Monoclinic KRbCu2Cl3Br3 from first principles

KRbCu2Cl3Br3 was derived from Cs2Cu2Cl3Br3 (Cm; itself made from CsCuCl3 by substitution) by replacing Cs by Rb, then replacing 50% of the Rb by K in an ordered pattern.

We optimised the atoms and lattice with plane-wave PBEsol in GPAW, keeping the symmetry. We then ran PBE (VASP) on the result. For comparison we relaxed it with the machine-learned potential PET-OMat-S.

Computing times, on virtual CPUs of a shared server
Method | k-points | One run
PBEsol (GPAW) | 5×5×5 | 4.3 min on 8 CPUs
PBE (VASP) | 5×5×5 | not given
PET-OMat-S | n/a | under 1 s on 1 CPU
One run is the wall time to compute the 10-atom cell from scratch, at fixed geometry with those k-points, plus any analysis of its bands, orbitals and charges, which differs between methods.

A machine-learned potential finds that this structure, once disturbed, distorts and gains at least 10 meV per atom. The density of states is a broadened average over interpolated bands, and can be 20% or more from the value at the Fermi level itself. PBEsol often misses the gap of magnetic compounds like this one. The formation energy's elemental references include the Br2 molecule. The spins were started parallel, and another order may lie lower.

The crystal is monoclinic (Cm). Its primitive cell in POSCAR format:
KRbCu2Cl3Br3
1.0
-6.0305 -3.4169 0.0925
-6.0305 3.4169 0.0925
0.216 0 -6.2286
Cl Cu Br K Rb
3 2 3 1 1
Direct
0.8348 0.8348 0.65
0.1557 0.6839 0.1921
0.6839 0.1557 0.1921
0.9961 0.9961 0.4702
0.9947 0.9947 0.9773
0.1731 0.1731 0.2937
0.8274 0.3316 0.7587
0.3316 0.8274 0.7587
0.6723 0.6723 0.2354
0.3303 0.3303 0.7617

At 0 K, PET-OMat-S finds it unstable, with imaginary vibration at the zone centre (down to 66i cm⁻¹).

Property | PBEsol | PET-OMat-S | PBE
Formation energy (eV/atom) | −1.066 | −1.121 | n/a
Spin moment per atom (μB) | 0.02 | n/a | 0.13
Volume per atom (Å³) | 25.66 | 28.62 | n/a
Density of states within 0.4 eV of E_F (states/eV per atom) | 0.51 | n/a | 0.50

It has no band gap in PBEsol, and the states at the Fermi level are mainly Cu d and Br p.